Relaxed structures: HfSnO4

In HfSnO4, every Sn atom was replaced by Si or Ge. Each began in the structure of HfSnO4, and the atoms and the lattice relaxed within its symmetry.

HfGeO4 (P-4m2), held on the lattice of HfSnO4, relaxed in PBEsol (VASP):
{"group": "P-4m2", "cell": {"a": 3.558, "c": 5.299}, "sites": [["Ge", "1c", 0.5, 0.5, 0.5], ["Hf", "1a", 0, 0, 0], ["O", "2g", 0, 0.5, 0.3384], ["O", "2g", 0, 0.5, 0.8257]]}
